RhZnCu4 (F-43m)

This crystal was modelled from RhAuCu4 (F-43m) by replacing Au by Zn.

Structure relaxed by r2SCAN in our DFT code. Relaxed separately: the hybrid HSE06 (our DFT code).

Computing times, on virtual CPUs of a shared AMD EPYC server
Method | k-points | One run
r2SCAN (our DFT code) | 9×9×9 | 33 s on 1 CPU
LAK (VASP) | 9×9×9 | not given
MS-B86bl (VASP) | 9×9×9 | not given
HSE06 (our DFT code) | 7×7×7 | 39 s on 4 CPUs
HISS (our DFT code) | 7×7×7 | 39 s on 4 CPUs
One run is the wall time to compute the 6-atom cell from scratch, at fixed geometry with those k-points, plus any analysis of its bands, orbitals and charges, which differs between methods.

The plasma energy is the unscreened one, from the bands' slopes on the Fermi surface, which was sampled on a fine grid of its own, and not on the k-mesh. It is not the plasmon's energy, which is shifted by transitions between bands. Among metals that have been measured, Drude fits to optical data mostly come within 10% of such values for simple and noble metals. They are up to about 40% lower for transition metals and their compounds, and lower still for strongly correlated ones. The resistivity is only the part that phonons cause in a perfect, ordered crystal, by the Boltzmann equation with harmonic phonons and no thermal expansion. In tests, half of 74 compounds measured 1.1 to 2 times r2SCAN's value, or 1.2 to 2.1 times PBEsol's, in part from their defects. A quarter measured more, carbides often several times as much, and a few about a third less than was computed. HSE06 tends to make a metal's bands too wide and its moments too large, so a GGA is often nearer to measurement.

The crystal is cubic (F-43m). Its primitive cell in extended XYZ format, in Å:
6
Lattice="0 3.3375 3.3375 3.3375 0 3.3375 3.3375 3.3375 0" pbc="T T T"
Cu 4.172 2.503 4.172
Cu 4.172 4.172 2.503
Cu 2.503 2.503 2.503
Cu 2.503 4.172 4.172
Rh 0 0 0
Zn 5.006 5.006 5.006

Formation energy (eV/atom): r2SCAN gives 0.030, HSE06 gives 0.020
Volume per atom (Å³): r2SCAN gives 12.39, HSE06 gives 12.76
Resistivity from phonons at 300 K (mean over directions), in μΩ cm: r2SCAN gives 15.5
Drude plasma energy (mean over directions), in eV: r2SCAN gives 5.08

It has no band gap in r2SCAN. It has none in HSE06 or HISS either.

At 0 K, r2SCAN finds no imaginary vibration in a supercell of 162 atoms, though the machine-learned potential PET-MAD-S 1.6 finds it unstable, with imaginary vibration at the zone centre (down to 38i cm⁻¹). In r2SCAN it is unstable against its elements.